Relaxed structures: ZnSiN2

Films of ZnSiN2 with (010) faces were cut to different thicknesses. Each has the bulk's composition, and bare surfaces. The in-plane lattice was held at the bulk's, and all atoms relaxed.

The (010) surface of ZnSiN2 (Pna21), 6.3 Å film, relaxed in PBE (GPAW):
16
Lattice="5.0766 0 0 0 5.2903 0 0 0 18.0776" pbc="T T F"
N 0.529 0.55 6.43
Zn 2.421 0.595 6.756
N 3.368 2.35 6.871
Si 5.011 1.999 6.993
N 0.818 2.999 8.077
Zn 5.068 4.827 8.08
Si 2.577 3.074 8.237
N 3.042 4.768 8.394
N 3.042 2.123 9.684
Si 2.577 0.429 9.841
N 0.818 0.354 10.001
Zn 5.068 2.182 9.998
Si 5.011 4.645 11.085
N 3.368 4.995 11.207
Zn 2.421 3.24 11.322
N 0.529 3.195 11.648

The (010) surface of ZnSiN2 (Pna21), 9.5 Å film, relaxed in PBE (GPAW):
24
Lattice="5.0766 0 0 0 5.2903 0 0 0 21.2326" pbc="T T F"
N 0.519 0.491 6.443
Zn 2.414 0.546 6.76
N 3.358 2.308 6.855
Si 5.002 1.954 6.967
N 0.81 2.959 8.059
Si 2.572 3.033 8.224
Zn 0.003 4.811 8.161
N 3.042 4.719 8.408
N 3.031 2.077 9.663
Si 2.548 0.377 9.832
Zn 0.012 2.194 9.863
N 0.789 0.291 9.98
N 3.327 5 11.253
Zn 2.551 3.096 11.369
Si 0.01 4.913 11.401
N 0.492 3.213 11.57
N 0.504 0.572 12.825
Si 0.034 2.257 13.008
Zn 2.541 0.48 13.071
N 3.348 2.331 13.173
Si 2.463 3.336 14.266
N 0.82 2.982 14.377
Zn 4.952 4.744 14.472
N 3.057 4.799 14.789

The (010) surface of ZnSiN2 (Pna21), 12.6 Å film, relaxed in PBE (GPAW):
32
Lattice="5.0766 0 0 0 5.2903 0 0 0 24.3876" pbc="T T F"
N 0.516 0.516 6.438
Zn 2.411 0.57 6.754
N 3.355 2.331 6.856
Si 4.998 1.977 6.967
N 0.806 2.98 8.062
Si 2.57 3.055 8.227
Zn 0 4.832 8.153
N 3.039 4.742 8.4
N 3.026 2.102 9.666
Si 2.544 0.402 9.819
Zn 0.008 2.216 9.866
N 0.786 0.31 9.973
N 3.327 5.014 11.236
Zn 2.549 3.11 11.407
Si 0.009 4.929 11.392
N 0.495 3.238 11.579
N 0.495 0.593 12.809
Zn 2.549 0.465 12.98
Si 0.009 2.284 12.996
N 3.327 2.369 13.152
N 0.786 2.955 14.415
Zn 0.008 4.861 14.521
Si 2.544 3.047 14.568
N 3.026 4.747 14.722
N 3.039 2.096 15.987
Si 2.57 0.41 16.16
Zn 0 2.187 16.235
N 0.806 0.335 16.326
Si 4.998 4.622 17.421
N 3.355 4.976 17.532
Zn 2.411 3.215 17.634
N 0.516 3.161 17.95

The (010) surface of ZnSiN2 (Pna21), 15.8 Å film, relaxed in PBE (GPAW):
40
Lattice="5.0766 0 0 0 5.2903 0 0 0 27.5426" pbc="T T F"
N 0.514 0.493 6.436
Zn 2.41 0.547 6.752
N 3.353 2.308 6.852
Si 4.997 1.954 6.963
N 0.804 2.958 8.057
Si 2.568 3.033 8.224
Zn 5.075 4.81 8.152
N 3.038 4.719 8.399
N 3.024 2.079 9.662
Si 2.542 0.379 9.818
Zn 0.007 2.193 9.861
N 0.784 0.288 9.972
N 3.325 4.993 11.236
Zn 2.548 3.089 11.4
Si 0.007 4.908 11.394
N 0.494 3.216 11.572
N 0.491 0.568 12.811
Zn 2.547 0.443 12.983
Si 0.006 2.26 12.983
N 3.325 2.35 13.145
N 0.787 2.941 14.398
Si 2.544 3.03 14.56
Zn 0.008 4.847 14.56
N 3.029 4.722 14.731
N 3.032 2.075 15.971
Si 2.545 0.382 16.149
Zn 0.009 2.201 16.143
N 0.786 0.297 16.306
N 3.322 5.002 17.57
Zn 2.545 3.098 17.682
Si 0.004 4.911 17.725
N 0.486 3.211 17.881
N 0.499 0.571 19.143
Si 0.03 2.258 19.319
Zn 2.537 0.48 19.391
N 3.343 2.332 19.485
Si 2.458 3.336 20.58
N 0.815 2.982 20.69
Zn 4.948 4.743 20.791
N 3.052 4.797 21.107
